Crystal record: Ir2Cu3Al3 (P-6m2)

The starting structure is that of IrAl3 (P6_3/mmc), with half of the Al replaced by Cu in one ordered arrangement.

Method
We optimised the atoms and lattice with plane-wave PBE in GPAW, keeping the symmetry. For comparison we relaxed it with the machine-learned potential PET-OMAD-S and PBEsol (VASP).

Computing times, on virtual CPUs of a shared server
Method | k-points | One run
PBE (GPAW) | 11×11×5 | 2.3 min on 2 CPUs
PBEsol (VASP) | 11×11×5 | not given
r2SCAN (VASP) | 11×11×5 | not given
PET-OMAD-S | n/a | under 1 s on 1 CPU
One run is the wall time to compute the 8-atom cell from scratch, at fixed geometry with those k-points, plus any analysis of its bands, orbitals and charges, which differs between methods.

A machine-learned potential finds that this structure, once disturbed, distorts and gains at least 93 meV per atom. The density of states is a broadened average over interpolated bands, and can be 20% or more from the value at the Fermi level itself. The k-mesh alone can make changes of about 3% in the density of states, so its trend here is hardly resolved.

Structure
data_Ir2Cu3Al3
_symmetry_space_group_name_H-M 'P-6m2'
_symmetry_Int_Tables_number 187
_cell_length_a 4.225
_cell_length_b 4.225
_cell_length_c 7.69
_cell_angle_alpha 90
_cell_angle_beta 90
_cell_angle_gamma 120
loop_
_atom_site_label
_atom_site_fract_x
_atom_site_fract_y
_atom_site_fract_z
Al1 0.3333 0.6667 0.5
Al2 0 0 0.1732
Cu1 0.3333 0.6667 0
Cu2 0.6667 0.3333 0.3374
Ir1 0.6667 0.3333 0
Ir2 0 0 0.5

Properties
Property | Method and value
Formation energy (eV/atom) | PBE gives −0.322, PET-OMAD-S gives −0.309, PBEsol gives −0.320
Volume per atom (Å³) | PBE gives 14.86, PET-OMAD-S gives 14.30, PBEsol gives 14.34
Bulk modulus (GPa) | PET-OMAD-S gives 162
Density of states at E_F (states/eV per atom) | PBE gives 0.41, PBEsol gives 0.40

It has no band gap in PBE, and the states at the Fermi level are mainly Ir d and Cu d.

Stability
At 0 K, PET-OMAD-S finds a vibration that is very soft or unstable.